Trigonal Ta3NbV2N6 from first principles

This crystal was derived from TaNbN2 (P31m; itself made from TaN by substitution) by replacing 66.7% of the Nb by V in an ordered pattern.

Method
We optimised the atoms and lattice with plane-wave PBE in VASP, keeping the symmetry. For comparison we relaxed it with the machine-learned potential PET-OMAD-S.

Computing times, on virtual CPUs of a shared server
Method | k-points | One run
PBE (VASP) | 7×7×5 | not given
TPSS (Quantum ESPRESSO) | 7×7×5 | 12 min on 8 CPUs
PET-OMAD-S | n/a | under 1 s on 1 CPU
One run is the wall time to compute the 12-atom cell from scratch, at fixed geometry with those k-points, plus any analysis of its bands, orbitals and charges, which differs between methods.

The density of states is a broadened average over interpolated bands, and can be 20% or more from the value at the Fermi level itself.

Structure
data_Ta3NbV2N6
_symmetry_space_group_name_H-M 'P3'
_symmetry_Int_Tables_number 143
_cell_length_a 5.146
_cell_length_b 5.146
_cell_length_c 5.714
_cell_angle_alpha 90
_cell_angle_beta 90
_cell_angle_gamma 120
loop_
_atom_site_label
_atom_site_fract_x
_atom_site_fract_y
_atom_site_fract_z
N1 0.3941 0.0043 0.9973
N2 0.3798 0.0041 0.503
V1 0 0 0.4938
Nb1 0.3333 0.6667 0.7477
V2 0.6667 0.3333 0.7484
Ta1 0 0 0.0029
Ta2 0.3333 0.6667 0.2525
Ta3 0.6667 0.3333 0.254

Properties
Property | PBE | PET-OMAD-S
Formation energy (eV/atom) | −1.112 | −1.254
Volume per atom (Å³) | 10.92 | 10.62
Bulk modulus (GPa) | n/a | 296
Density of states within 0.4 eV of E_F (states/eV per atom) | 0.20 | n/a

It has no band gap in PBE.

Stability
At 0 K, PET-OMAD-S finds no imaginary vibration in a supercell of 48 atoms.